Relaxed structures: LuBiO3

The amount of Sb in LuBiO3 was varied, by putting it in place of one Bi atom in cells of 40 and 20 atoms. In each cell the atoms and the lattice relaxed.

Sb substituting for Bi in LuBiO3 (Pnma), 12.5% Sb, relaxed in HSE06:
40
Lattice="-6.1467 0 -5.6565 6.1648 0 -5.6758 0.0091 -8.2762 -5.6662" pbc="T T T"
O -1.093 -7.661 -15.037
Sb 0.078 -6.207 -14.256
Lu 3.069 -8.263 -14.166
O -0.326 -6.207 -12.297
Lu 0.025 -4.123 -11.357
Lu -6.114 -8.266 -11.3
Bi -2.861 -6.207 -11.255
Bi 3.305 -6.207 -11.266
O 0.291 -2.07 -10.52
O -4.11 -7.813 -10.445
O 1.964 -7.731 -10.4
O 1.964 -4.683 -10.4
O -4.11 -4.601 -10.445
O -1.1 -7.755 -9.457
O -1.1 -4.659 -9.457
O 5.054 -4.754 -9.38
O -2.758 -2.053 -9.29
O 3.398 -2.086 -9.3
Bi 0.183 -6.207 -8.555
Lu 3.061 -8.274 -8.493
Lu -3.096 -4.151 -8.49
Lu 3.061 -4.14 -8.493
Bi -0.199 -2.117 -8.415
O -3.264 -6.207 -7.677
O 2.777 -6.207 -7.683
O 1.11 -3.646 -7.55
O -5.008 -3.537 -7.533
O 1.148 -0.601 -7.542
O -1.935 -3.617 -6.585
O 4.227 -3.579 -6.646
O -1.928 -0.559 -6.636
O 4.221 -0.521 -6.595
O -0.268 -6.207 -6.437
Bi -3.246 -2.061 -5.726
Bi 2.909 -2.077 -5.735
Lu 0.016 -0.015 -5.691
Lu 0.033 -4.149 -5.643
O 0.282 -2.068 -4.854
Bi -0.208 -2.022 -2.749
O 1.101 -0.492 -1.884

Sb substituting for Bi in LuBiO3 (Pnma), 12.5% Sb, relaxed in PBEsol:
40
Lattice="-6.0831 0 -5.6518 6.0939 0 -5.6634 0.0054 -8.2274 -5.6576" pbc="T T T"
Lu 0.032 -8.222 -16.947
O -1.091 -7.63 -15.041
Sb 0.112 -6.171 -14.229
Lu 3.026 -8.216 -14.141
O -0.331 -6.171 -12.245
Bi 3.304 -6.171 -11.258
Lu 0.017 -4.102 -11.335
Bi -2.797 -6.171 -11.241
O 0.285 -2.06 -10.534
O -4.079 -7.792 -10.412
O 1.928 -7.698 -10.357
O 1.928 -4.643 -10.357
O -4.079 -4.549 -10.412
O -1.105 -7.72 -9.469
O -1.105 -4.621 -9.469
O 4.992 -4.711 -9.389
O 3.363 -2.072 -9.254
O -2.726 -2.041 -9.248
Lu 3.023 -8.225 -8.482
Bi 0.219 -6.171 -8.535
Lu -3.068 -4.125 -8.478
Lu 3.023 -4.116 -8.482
Bi -0.249 -2.103 -8.4
O -3.24 -6.171 -7.704
O 2.739 -6.171 -7.701
O 1.104 -3.639 -7.511
O -4.947 -3.528 -7.496
O 1.142 -0.585 -7.502
O 4.189 -3.571 -6.663
O -1.899 -0.543 -6.657
O -1.91 -3.607 -6.607
O 4.179 -0.507 -6.613
O -0.272 -6.171 -6.39
Bi 2.824 -2.074 -5.722
Bi -3.265 -2.04 -5.716
Lu 0.012 -0.012 -5.678
Lu 0.021 -4.119 -5.632
O 0.279 -2.053 -4.876
Bi -0.255 -2.01 -2.742
O 1.099 -0.474 -1.854

Sb substituting for Bi in LuBiO3 (Pnma), 12.5% Sb, relaxed in r2SCAN:
40
Lattice="-6.128 0 -5.6556 6.1437 0 -5.6723 0.0078 -8.27 -5.6639" pbc="T T T"
O -1.096 -7.663 -15.04
Lu 3.056 -8.257 -14.159
Sb 0.085 -6.202 -14.249
O -0.325 -6.202 -12.278
Lu 0.022 -4.122 -11.351
Lu -6.099 -8.262 -11.294
Bi 3.31 -6.202 -11.264
Bi -2.841 -6.202 -11.25
O 0.279 -2.07 -10.536
O -4.101 -7.826 -10.434
O 1.948 -7.734 -10.383
O 1.948 -4.671 -10.383
O -4.101 -4.579 -10.434
O -1.106 -7.758 -9.468
O -1.106 -4.647 -9.468
O 5.032 -4.742 -9.384
O -2.755 -2.051 -9.267
O 3.381 -2.084 -9.275
Lu 3.047 -8.268 -8.49
Bi 0.193 -6.202 -8.55
Lu -3.088 -4.148 -8.487
Lu 3.047 -4.137 -8.49
Bi -0.217 -2.113 -8.41
O -3.237 -6.202 -7.697
O 2.772 -6.202 -7.699
O 1.111 -3.652 -7.533
O -4.986 -3.545 -7.518
O 1.15 -0.59 -7.527
O 4.22 -3.586 -6.657
O -1.924 -3.624 -6.595
O -1.916 -0.549 -6.648
O 4.212 -0.511 -6.604
O -0.261 -6.202 -6.411
Bi -3.254 -2.056 -5.723
Bi 2.882 -2.079 -5.731
Lu 0.014 -0.013 -5.687
Lu 0.029 -4.143 -5.639
O 0.271 -2.065 -4.872
Bi -0.225 -2.022 -2.746
O 1.103 -0.483 -1.869

Sb substituting for Bi in LuBiO3 (Pnma), 25% Sb, relaxed in HSE06:
20
Lattice="-0.0207 0 5.6493 6.1748 0 -0.0221 0 8.2558 0" pbc="T T T"
Bi 3.307 2.064 0.066
O 0.254 6.192 0.813
O 2.022 0.472 0.864
O 2.022 3.656 0.864
O 5.049 0.603 1.923
O 5.049 3.524 1.923
O 3.396 6.192 2.035
Sb 0.032 2.064 2.742
Lu 3.015 0.016 2.831
Lu 3.015 4.112 2.831
Bi 5.932 6.192 2.902
O 2.845 2.064 3.644
O 1.104 4.685 3.783
O 1.104 7.699 3.783
O 5.828 2.064 4.691
O 4.225 4.669 4.69
O 4.225 7.715 4.69
Lu 0.009 -0.001 5.645
Lu 0.009 4.129 5.645
Bi 2.902 6.192 5.581

Sb substituting for Bi in LuBiO3 (Pnma), 25% Sb, relaxed in PBEsol:
20
Lattice="-0.0133 0 5.6427 6.1036 0 -0.0142 0 8.207 0" pbc="T T T"
Lu 0.022 4.107 0.002
Lu 0.022 8.204 0.002
Bi 3.305 2.052 0.06
O 0.253 6.155 0.783
O 1.994 0.446 0.886
O 1.994 3.657 0.886
O 4.994 0.586 1.902
O 4.994 3.518 1.902
O 3.367 6.155 2.064
Sb 0.079 2.052 2.75
Lu 2.984 0.014 2.829
Lu 2.984 4.089 2.829
Bi 5.817 6.155 2.914
O 2.814 2.052 3.609
O 1.108 4.643 3.808
O 1.108 7.667 3.808
O 5.767 2.052 4.734
O 4.193 4.632 4.654
O 4.193 7.678 4.654
Bi 2.819 6.155 5.58

Sb substituting for Bi in LuBiO3 (Pnma), 25% Sb, relaxed in r2SCAN:
20
Lattice="-0.0184 0 5.6455 6.1567 0 -0.0196 0 8.2491 0" pbc="T T T"
Bi 3.313 2.062 0.066
O 0.243 6.187 0.793
O 2.014 0.455 0.871
O 2.014 3.67 0.871
O 5.032 0.595 1.914
O 5.032 3.529 1.914
O 3.384 6.187 2.055
Sb 0.041 2.062 2.742
Lu 3.005 0.016 2.831
Lu 3.005 4.109 2.831
Bi 5.896 6.187 2.907
O 2.853 2.062 3.623
O 1.109 4.672 3.794
O 1.109 7.702 3.794
O 5.816 2.062 4.707
O 4.223 4.656 4.673
O 4.223 7.717 4.673
Lu 0.01 4.126 5.644
Bi 2.878 6.187 5.58
Lu 0.01 8.248 5.644
